Crystal record: KB12Si (P4/mmm)

This crystal was built from BaB12Si (P4/mmm; itself made from BaB6 by substitution) by replacing Ba by K.

Method
We optimised the atoms and lattice with plane-wave PBEsol in GPAW, keeping the symmetry. For comparison we relaxed it with the machine-learned potential SevenNet-l3i5.

Computing times, on virtual CPUs of a shared server
Method | k-points | One run
PBEsol (GPAW) | 7×7×4 | 91 s on 2 CPUs
SevenNet-l3i5 | n/a | 1 s on 1 CPU
One run is the wall time to compute the 14-atom cell from scratch, at fixed geometry with those k-points, plus any analysis of its bands, orbitals and charges, which differs between methods.

A machine-learned potential finds that this structure, once disturbed, distorts and gains at least 63 meV per atom. The density of states is a broadened average over interpolated bands, and can be 20% or more from the value at the Fermi level itself.

Properties
Property | Method and value
Formation energy (eV/atom) | PBEsol gives 0.218, SevenNet-l3i5 gives 0.180
Volume per atom (Å³) | PBEsol gives 10.25, SevenNet-l3i5 gives 10.39
Density of states within 0.4 eV of E_F (states/eV per atom) | PBEsol gives 0.13

It has no band gap in PBEsol, and the states at the Fermi level are mainly B p.

Stability
At 0 K, SevenNet-l3i5 finds it unstable against strain. In PBEsol it is unstable against its elements.

Structure
The crystal is tetragonal (P4/mmm). Its primitive cell in extended XYZ format, in Å:
14
Lattice="4.157 0 0 0 4.157 0 0 0 8.3069" pbc="T T T"
B 2.078 2.078 0.813
B 2.078 3.329 2.044
B 2.078 0.828 2.044
B 0.828 2.078 2.044
B 3.329 2.078 2.044
B 2.078 2.078 3.309
B 2.078 2.078 4.998
B 2.078 3.329 6.262
B 2.078 0.828 6.262
B 0.828 2.078 6.262
B 3.329 2.078 6.262
B 2.078 2.078 7.494
Si 0 0 0
K 0 0 4.153